Relaxed structures: SnSi2Ge3

In SnSi2Ge3, every Si atom was replaced by Mo, Hf, Ta or Pb. Each began in the structure of SnSi2Ge3, and the atoms and the lattice relaxed within its symmetry.

SnHf2Ge3 (I-4m2), relaxed in PBE (VASP) (doubtful):
{"group": "I-4m2", "cell": {"a": 4.46, "c": 17.532}, "sites": [["Ge", "2d", 0, 0.5, 0.75], ["Ge", "4f", 0, 0.5, 0.0897], ["Hf", "4e", 0, 0, 0.327], ["Sn", "2a", 0, 0, 0]]}

SnPb2Ge3 (I-4m2), relaxed in PBE (VASP):
{"group": "I-4m2", "cell": {"a": 4.497, "c": 19.157}, "sites": [["Ge", "2d", 0, 0.5, 0.75], ["Ge", "4f", 0, 0.5, 0.0797], ["Pb", "4e", 0, 0, 0.335], ["Sn", "2a", 0, 0, 0]]}
